Computed properties of KTlInF7 (Imma)

KTlInF7 was modelled from KTl2F7 (Cmmm) by replacing 50% of the Tl by In in an ordered pattern, then rearranging the In and Tl atoms into a pattern of space group Imm2.

The geometry is from HSE06 (VASP, 520 eV cutoff) under symmetry constraints. Values from r2SCAN (VASP), the machine-learned potential SevenNet-l3i5 and PBEsol (GPAW) follow a separate relaxation.

Computing times, on virtual CPUs of a shared Intel Xeon server
Method | k-points | One run
HSE06 (VASP) | 2×2×2 | not given
PBEsol (GPAW) | 4×4×4 | 3.3 min on 8 CPUs
r2SCAN (VASP) | 4×4×4 | not given
B1WC (VASP) | 2×2×2 | not given
HSE06+BSE (VASP) | 4×4×4 | not given
SevenNet-l3i5 | n/a | under 1 s on 1 CPU
One run is the wall time to compute the 20-atom cell from scratch, at fixed geometry with those k-points, plus any analysis of its bands, orbitals and charges, which differs between methods. Semilocal runs correct the energies, forces and stresses of HSE06 (VASP) for a coarse k-mesh, and a single run's time leaves them out. The time of a method with +BSE in its name includes its semilocal bands and screening, but not the run whose gap it borrows.

A machine-learned potential finds that this structure, once disturbed, distorts and gains at least 5 meV per atom. Spin-orbit coupling is left out of the properties listed below, though the crystal holds Tl. The HSE06 k-mesh is coarse, which can put its gap about 0.1 eV off.

Orthorhombic, Imma (No. 74), with a = 6.797 Å, b = 8.485 Å, c = 11.074 Å
F 4e (0, 1/4, 0.4934), 8h (0, 0.005, 0.2914), 8i (0.187, 3/4, 0.1409), 8i (0.190, 1/4, 0.1452)
K 4a (0, 0, 0)
In 4e (0, 1/4, 0.3031)
Tl 4e (0, 1/4, 0.6899)

Tl has 7 F at 2.18 to 2.27 Å; In has 7 F at 2.08 to 2.18 Å.

Property | HSE06 | r2SCAN | SevenNet-l3i5 | PBEsol
Band gap (eV) | 4.72 | 3.30 | n/a | 2.67
Formation energy (eV/atom) | −2.425 | −2.575 | −2.372 | −2.323
Volume per atom (Å³) | 15.97 | 15.79 | 16.54 | 15.72
Harmonic-mean electron mass (m_e) | n/a | 0.527 | n/a | 0.484

In HSE06 the gap is direct in this ordered cell; the valence edge is mainly F p. Excitons were added by the Bethe-Salpeter equation (HSE06+BSE, in VASP), on PBEsol bands moved rigidly to the gap of HSE06. A supercell's folded zone can make an indirect gap and its exciton count as direct. In tests, such excitons' binding energies lay up to 35% above those of published calculations. The ions are held still. In a polar crystal their screening weakens the real binding, at times severalfold if it is well under 1 eV. The equation's k-mesh and limited bands can put its refractive index 5% off, or 10% near the absorption edge. HSE06's gap is often 1 to 3 eV too narrow in a wide-gap crystal, and about 1 eV in a thin film, which puts the excitons too low by as much, and an index up to 15% too high. In HSE06+BSE, the lowest direct exciton's binding energy is 1.09 eV, the lowest bright exciton's energy is 3.65 eV and the mean refractive index at 589 nm is 1.63. The binding energy counts from the smallest direct gap, and that exciton is dark or weak.

At 0 K, SevenNet-l3i5 finds it unstable, with imaginary vibration at the zone centre (down to 65i cm⁻¹).